Crystal record: TlH3Cu2S2O10 (C2/m)

TlH3Cu2S2O10 was modelled from KH3Cu2S2O10 (C2/m) by replacing K by Tl.

Method
Structure relaxed by r2SCAN in the program VASP. Relaxed separately: the machine-learned potential SevenNet-0.

Computing times, on virtual CPUs of a shared Intel Xeon server
Method | k-points | One run
r2SCAN (VASP) | 4×4×3 | not given
r2SCAN (GPAW) | 4×4×3 | 7.5 min on 4 CPUs
revTPSS (VASP) | 4×4×3 | not given
B3PW91 (VASP) | 2×2×2 | not given
HSE06 (VASP) | 2×2×2 | not given
SevenNet-0 | n/a | under 1 s on 1 CPU
One run is the wall time to compute the 18-atom cell from scratch, at fixed geometry with those k-points, plus any analysis of its bands, orbitals and charges, which differs between methods.

The formation energy's elemental references include the S8 molecule.

Structure
The crystal is monoclinic (C2/m). Its primitive cell in POSCAR format:
TlH3Cu2S2O10
1.0
4.5046 -3.1993 0.0665
4.5046 3.1993 0.0665
-3.6425 0 6.8681
H O S Tl Cu
3 10 2 1 2
Direct
0 0 0.5
0.1983 0.1983 0.7085
0.8017 0.8017 0.2915
0.1519 0.1519 0.5673
0.8481 0.8481 0.4327
0.3286 0.3286 0.0118
0.6714 0.6714 0.9882
0.3244 0.3244 0.3207
0.6756 0.6756 0.6793
0.728 0.3458 0.2777
0.272 0.6542 0.7223
0.6542 0.272 0.7223
0.3458 0.728 0.2777
0.4287 0.4287 0.2199
0.5713 0.5713 0.7801
0 0 0
0 0.5 0.5
0.5 0 0.5

Stability
At 0 K, SevenNet-0 finds it unstable, with imaginary vibration at the zone centre (down to 432i cm⁻¹).

Properties
Property | r2SCAN | SevenNet-0
Formation energy (eV/atom) | −1.189 | −1.118
Volume per atom (Å³) | 11.08 | 11.74
Bulk modulus (GPa) | n/a | 25

It has no band gap in r2SCAN. TASK in the program GPAW has no result, as it didn't converge within the allowed steps. PBEsol+DMFT in the program w2dynamics has no result, as its Monte Carlo chains kept copper's hole in too low an orbital.